Relaxed structures: ZnSe

One point defect at a time was put into ZnSe: Se interstitial; H interstitial. The perfect cell has 24 atoms. Its lattice was held, and the atoms relaxed.

ZnSe (P6422), relaxed in PBE (GPAW):
{"group": "P6_422", "cell": {"a": 4.011, "c": 9.13}, "sites": [["Se", "3c", 0, 0.5, "1/3"], ["Zn", "3d", 0, 0.5, "5/6"]]}

A neutral Se interstitial in ZnSe (P6422), 24-atom cell, relaxed in PBE (GPAW):
25
Lattice="8.0219 0 0 -4.011 6.9472 0 0 0 9.1303" pbc="T T T"
Zn 3.014 1.576 1.44
Zn -0.927 1.756 1.441
Zn 1.189 5.096 1.6
Zn 4.907 5.185 1.601
Se 0.067 3.417 3.021
Se 3.982 3.357 3.003
Se -1.993 6.865 3.021
Se 2.114 6.925 3.003
Zn 1.043 1.667 4.518
Zn 5.054 1.668 4.504
Zn -0.963 5.141 4.504
Zn 3.049 5.141 4.491
Se 7.053 1.584 6.005
Se 3.055 1.75 6.005
Se 1.045 5.11 5.987
Se -2.971 5.171 5.988
Zn 1.933 0.035 7.408
Zn 0.152 3.299 7.408
Zn 4.11 3.479 7.567
Zn 1.984 6.803 7.568
Se 1.043 1.667 9.047
Se 5.055 1.67 9.069
Se -1.581 4.07 9.069
Se 3.048 5.141 9.092
Se -0.342 6.216 9.069

A neutral H interstitial in ZnSe (P6422), 24-atom cell, relaxed in PBE (GPAW):
25
Lattice="8.0219 0 0 -4.011 6.9472 0 0 0 9.1303" pbc="T T T"
Se -1.026 5.226 0.004
Se 4.976 1.695 0.064
Se 0.99 1.776 0.053
Se 3.049 5.227 0.081
Zn -1.063 1.892 1.486
Zn 0.986 5.236 1.528
Zn 2.966 1.787 1.58
Zn -2.956 5.221 1.607
Se 6.06 0.053 3.102
Se 0 3.49 3.069
Se 3.988 3.494 3.091
Se -1.909 6.928 3.103
Zn 0.245 1.183 4.119
Zn 5.079 1.839 4.579
Zn -1.014 5.137 4.646
Zn 2.938 5.158 4.609
H 2.084 2.327 5.514
Se 0.997 5.219 6.146
Se 4.976 5.217 6.102
Se -1.001 1.743 6.188
Se 3.185 1.666 6.279
Zn 0.015 3.503 7.66
Zn 4.134 3.535 7.745
Zn -2.196 6.912 7.706
Zn 2.05 6.922 7.677
